Relaxed structures: LaTiO3

The amount of F in LaTiO3 was varied, by putting it in place of one O atom (5-fold site) in cells of 40 and 20 atoms. In each cell the atoms and the lattice relaxed.

LaTiO3 (Pnma), relaxed in HSE06:
{"group": "Pnma", "cell": {"a": 5.568, "b": 7.852, "c": 5.578}, "sites": [["La", "4c", 0.0527, 0.75, 0.495], ["O", "4c", 0.0052, 0.25, 0.0676], ["O", "8d", 0.2095, 0.0358, 0.709], ["Ti", "4a", 0, 0, 0]]}

LaTiO3 (Pnma), relaxed in HSE12s:
{"group": "Pnma", "cell": {"a": 5.526, "b": 7.819, "c": 5.613}, "sites": [["La", "4c", 0.0544, 0.75, 0.4954], ["O", "4c", 0.0031, 0.25, 0.0718], ["O", "8d", 0.2107, 0.0376, 0.7103], ["Ti", "4a", 0, 0, 0]]}

F substituting for O (5-fold site) in LaTiO3 (Pnma), 4.17% F, relaxed in r2SCAN:
40
Lattice="-5.6151 -0.0039 -5.5617 5.6335 -0.0046 -5.5802 0.0005 -7.9014 -0.006" pbc="T T T"
Ti 0.02 -7.907 -11.128
O 0.034 -5.935 -10.806
O -1.186 -3.731 -9.538
O -1.16 -0.256 -9.501
La 0.218 -2.036 -8.445
La -0.299 -5.862 -8.337
Ti -2.796 -0.006 -8.346
O -2.814 -1.979 -7.996
O 2.711 -1.973 -7.984
F 1.183 -7.618 -7.227
O 1.206 -4.247 -7.203
O 4.017 -4.194 -6.762
O 3.953 -7.66 -6.714
O -1.595 -7.615 -6.735
O -1.607 -4.236 -6.742
O -0.029 -1.965 -6.006
La -3.074 -5.936 -5.6
La 2.648 -5.871 -5.582
Ti 0.021 -3.959 -5.574
La 3.057 -1.978 -5.56
La -2.548 -1.994 -5.546
Ti -0.034 -0.012 -5.481
O 0.114 -5.939 -5.254
O -3.996 -3.709 -4.393
O 1.623 -3.673 -4.405
O -3.992 -0.254 -4.367
O 1.639 -0.292 -4.423
O -1.183 -3.673 -3.969
O -1.175 -0.273 -3.952
O -2.739 -5.946 -3.112
O 2.833 -5.931 -3.138
La -0.219 -5.914 -2.789
Ti -2.802 -3.968 -2.798
Ti 2.801 -3.949 -2.784
La 0.296 -2.004 -2.781
Ti -2.709 -0.021 -2.844
O 1.181 -7.647 -1.613
O 1.188 -4.204 -1.614
O -0.047 -1.971 -0.314
Ti 0.005 -3.955 -0.012

F substituting for O (5-fold site) in LaTiO3 (Pnma), 4.17% F, relaxed in PBEsol:
40
Lattice="-5.5946 -0.0055 -5.506 5.6128 -0.0062 -5.5243 0.0005 -7.8429 -0.0082" pbc="T T T"
Ti 0.018 -7.852 -11.018
O 0.041 -5.894 -10.7
O -1.185 -3.712 -9.442
O -1.154 -0.252 -9.397
La 0.233 -2.029 -8.378
La -0.311 -5.823 -8.251
Ti -2.788 -0.009 -8.261
O -2.806 -1.967 -7.923
O 2.7 -1.963 -7.905
F 1.174 -7.559 -7.167
O 1.201 -4.221 -7.137
O -1.596 -7.564 -6.661
O -1.602 -4.206 -6.671
O 4.002 -4.168 -6.693
O 3.937 -7.601 -6.642
O -0.026 -1.951 -5.949
La -3.072 -5.894 -5.549
La 2.626 -5.825 -5.525
Ti 0.023 -3.929 -5.52
La -2.519 -1.98 -5.491
La 3.055 -1.964 -5.498
Ti -0.031 -0.014 -5.428
O 0.115 -5.897 -5.206
O -3.979 -3.68 -4.357
O 1.618 -3.647 -4.364
O 1.637 -0.288 -4.382
O -3.977 -0.258 -4.328
O -1.174 -3.644 -3.927
O -1.166 -0.274 -3.908
O -2.725 -5.903 -3.085
O 2.821 -5.887 -3.098
La -0.231 -5.868 -2.758
Ti -2.791 -3.939 -2.773
Ti 2.791 -3.92 -2.756
La 0.304 -1.987 -2.753
Ti -2.699 -0.024 -2.815
O 1.173 -7.595 -1.603
O 1.181 -4.171 -1.605
O -0.058 -1.956 -0.303
Ti 0.003 -3.926 -0.012

F substituting for O (5-fold site) in LaTiO3 (Pnma), 4.17% F, relaxed in HSE06:
40
Lattice="-5.5807 0.0166 -5.5942 5.6048 0.0303 -5.6187 -0.0096 -7.8773 0.0332" pbc="T T T"
Ti 0.015 -7.819 -11.156
O -0.076 -5.867 -10.83
O -1.135 -3.638 -9.582
O -1.117 -0.246 -9.581
La 0.211 -1.97 -8.474
Ti -2.792 -7.844 -8.36
La -0.494 -5.812 -8.331
O 2.641 -1.932 -8.013
O -2.684 -1.929 -7.94
O 1.213 -4.222 -7.269
F 1.162 -7.504 -7.25
O 3.959 -4.114 -6.778
O 3.879 -7.646 -6.718
O -1.596 -7.491 -6.68
O -1.653 -4.264 -6.722
O -0.081 -1.958 -6.092
La 2.606 -5.783 -5.677
Ti -5.574 -3.941 -5.584
Ti 0.028 -3.907 -5.603
La 3.136 -1.933 -5.632
La -3.186 -5.901 -5.532
La -2.485 -2.019 -5.511
Ti -0.042 0.02 -5.504
O 0.169 -5.861 -5.222
O 1.659 -3.564 -4.454
O 1.608 -0.34 -4.501
O -3.947 -3.701 -4.397
O -3.926 -0.214 -4.381
O -1.182 -3.602 -3.937
O -1.143 -0.27 -3.939
O 2.679 -5.906 -3.242
O -2.647 -5.902 -3.092
Ti -2.662 -0.015 -2.865
La -0.182 -5.91 -2.841
Ti -2.788 -3.942 -2.798
Ti 2.784 -3.926 -2.786
La 0.465 -1.992 -2.789
O 1.116 -7.583 -1.569
O 1.131 -4.213 -1.61
O 0.037 -1.963 -0.327

F substituting for O (5-fold site) in LaTiO3 (Pnma), 4.17% F, relaxed in HSE12s:
40
Lattice="-5.5223 0.0039 -5.586 5.5636 -0.0004 -5.6281 0.0031 -7.893 0.0025" pbc="T T T"
Ti 0.04 0.004 -11.198
O -0.135 -5.911 -10.826
O -1.105 -3.633 -9.609
O -1.078 -0.326 -9.578
La -0.501 -5.865 -8.351
La 0.174 -2.025 -8.388
O 2.65 -1.965 -8.095
O -2.618 -1.974 -7.895
F 1.174 -7.598 -7.301
O 1.2 -4.213 -7.274
O 3.852 -7.727 -6.781
O 3.924 -4.115 -6.824
O -1.568 -7.508 -6.681
O -1.578 -4.303 -6.69
O -0.165 -1.983 -6.022
La 2.672 -5.872 -5.729
La 3.186 -1.973 -5.659
Ti 0.034 -3.941 -5.612
Ti -0.026 -7.89 -5.518
La -3.19 -5.925 -5.54
La -2.556 -2.006 -5.483
O 0.259 -5.898 -5.284
O 1.612 -3.576 -4.515
O 1.619 -0.371 -4.546
O -3.888 -3.765 -4.378
O -3.858 -0.19 -4.364
O -1.16 -3.675 -3.96
O -1.13 -0.262 -3.924
O 2.651 -5.915 -3.32
O -2.616 -5.933 -3.066
La -0.12 -5.893 -2.929
Ti -2.627 -0.023 -2.863
Ti 2.781 -7.891 -2.807
Ti -2.752 -3.953 -2.797
Ti 2.774 -3.946 -2.805
La 0.516 -1.991 -2.828
O 1.109 -7.564 -1.611
O 1.13 -4.267 -1.609
O 0.152 -1.978 -0.354
Ti 0.007 -3.952 -0.006

F substituting for O (5-fold site) in LaTiO3 (Pnma), 8.33% F, relaxed in r2SCAN:
20
Lattice="-0.0109 0.0113 5.573 5.6599 -0.0019 -0.011 -0.0026 7.9171 0.0159" pbc="T T T"
La 2.588 2.041 0.006
La 3.117 5.929 0.011
Ti 5.617 7.912 0.121
O 0.066 1.968 0.318
O 1.633 4.228 1.164
O 1.651 7.639 1.18
O 4.46 4.212 1.604
O 4.494 7.656 1.668
O 2.85 1.962 2.471
La 0.286 5.852 2.735
Ti 2.924 7.909 2.738
La 5.321 2.073 2.792
Ti 2.818 3.949 2.779
O 2.742 5.954 3.187
F 1.136 0.28 3.907
O 1.174 3.688 3.937
O 4.015 3.704 4.406
O 3.962 0.286 4.46
O 5.612 5.97 5.162
Ti 0.006 3.96 5.575

F substituting for O (5-fold site) in LaTiO3 (Pnma), 8.33% F, relaxed in PBEsol:
20
Lattice="-0.0112 0.0142 5.5075 5.6448 -0.0018 -0.0111 -0.0025 7.8603 0.0199" pbc="T T T"
La 2.574 2.029 0.006
La 3.123 5.886 0.019
Ti 5.606 7.857 0.125
O 0.072 1.954 0.307
O 1.629 4.198 1.148
O 1.648 7.587 1.167
O 4.445 4.18 1.589
O 4.484 7.606 1.659
O 2.846 1.949 2.454
Ti 2.811 3.922 2.748
La 0.297 5.809 2.694
Ti 2.916 7.852 2.71
La 5.298 2.062 2.764
O 2.728 5.91 3.149
F 1.126 0.278 3.85
O 1.171 3.666 3.887
O 3.947 0.283 4.419
O 4.006 3.682 4.36
O 5.591 5.93 5.108
Ti 0.005 3.934 5.512

F substituting for O (5-fold site) in LaTiO3 (Pnma), 8.33% F, relaxed in HSE06:
20
Lattice="-0.0126 0.0115 5.6587 5.5821 0.0304 -0.013 0.0427 7.8783 0.0166" pbc="T T T"
La 2.463 2.051 0.013
La 3.185 5.908 0.006
Ti 5.573 7.902 0.117
O 5.579 1.982 0.357
O 1.705 4.243 1.159
O 1.704 7.573 1.214
O 4.506 4.278 1.648
O 4.508 7.606 1.701
O 2.766 1.943 2.463
La 5.173 2.131 2.823
Ti 2.812 3.942 2.823
La 0.396 5.811 2.793
Ti 2.941 7.887 2.779
O 2.807 5.962 3.272
F 1.075 0.296 3.951
O 1.122 3.648 3.985
O 3.865 0.326 4.504
O 3.921 3.679 4.501
O 0.038 5.962 5.214
Ti 0.038 3.938 5.655

F substituting for O (5-fold site) in LaTiO3 (Pnma), 8.33% F, relaxed in HSE12s:
20
Lattice="-0.0052 0.0222 5.6843 5.5576 0.0366 -0.0057 0.0514 7.8429 0.0319" pbc="T T T"
La 2.44 2.036 0.024
La 3.192 5.893 0.024
Ti 5.56 7.863 0.111
O 5.547 1.985 0.414
O 1.692 4.229 1.169
O 1.713 7.523 1.279
O 4.488 4.284 1.67
O 4.478 7.566 1.749
O 2.773 1.922 2.447
La 5.16 2.153 2.85
La 0.412 5.781 2.811
Ti 2.947 7.843 2.802
Ti 2.803 3.942 2.856
O 2.814 5.966 3.312
F 1.084 0.313 3.95
O 1.123 3.615 4.022
O 3.846 0.366 4.487
O 3.915 3.675 4.546
O 0.07 5.941 5.243
Ti 0.039 3.943 5.686
